Computed properties of CsRb2ScP2O8 (P-3m1)

CsRb2ScP2O8 was modelled from CsK2ScP2O8 (P-3m1) by replacing K by Rb.

The DFT code relaxed the cell in HSE06, with the DFT code's soft PAW datasets, plane waves to 420 eV, Gaussian smearing of 0.02 eV, and energies, forces and stresses corrected to twice the k-points along each axis by r2SCAN's change. A copy was also relaxed with r2SCAN, the machine-learned potential SevenNet-l3i5 and r2SCAN+D3(BJ)-ATM.

Computing times, on virtual CPUs of a shared Intel Xeon server
Method | k-points | One run
HSE06 | 3×3×2 | 2.5 min on 1 CPU
r2SCAN | 6×6×4 | 96 s on 1 CPU
r2SCAN+D3(BJ)-ATM | 6×6×4 | 60 s on 1 CPU
SevenNet-l3i5 | n/a | 1.2 s on 1 CPU
One run is the wall time to compute the 14-atom cell from scratch, at fixed geometry with those k-points, plus any analysis of its bands, orbitals and charges, which differs between methods. Semilocal runs correct the energies, forces and stresses of HSE06 for a coarse k-mesh, and a single run's time leaves them out.

The formation energy's elemental references include orthorhombic P. The HSE06 k-mesh is coarse, which can put its gap about 0.05 eV off.

Property | HSE06 | r2SCAN | SevenNet-l3i5 | r2SCAN+D3(BJ)-ATM
Band gap (eV) | 6.19 | 4.78 | n/a | 4.80
Formation energy (eV/atom) | −2.649 | −2.776 | −2.540 | −2.813
Volume per atom (Å³) | 15.66 | 15.50 | 16.11 | 15.33
Bulk modulus (GPa) | n/a | n/a | 58 | n/a
Harmonic-mean electron mass (m_e) | n/a | 1.385 | n/a | 1.362
Shear modulus (GPa) | n/a | n/a | 29 | n/a

In HSE06 the gap is indirect.

At 0 K, HSE06 finds no imaginary vibration at the zone centre.

The crystal is trigonal (P-3m1). Its primitive cell in extended XYZ format, in Å:
14
Lattice="2.7687 0 4.7956 2.7687 0 -4.7956 0 8.2559 0" pbc="T T T"
O 2.769 7.352 -1.599
O 2.769 0.904 1.599
O 2.769 5.32 -3.059
O 2.769 2.935 3.059
O 1.504 5.32 -0.869
O 4.033 2.935 0.869
O 4.033 5.32 -0.869
O 1.504 2.935 0.869
P 2.769 5.832 -1.599
P 2.769 2.424 1.599
Rb 2.769 1.957 -1.599
Rb 2.769 6.299 1.599
Sc 0 4.128 0
Cs 0 0 0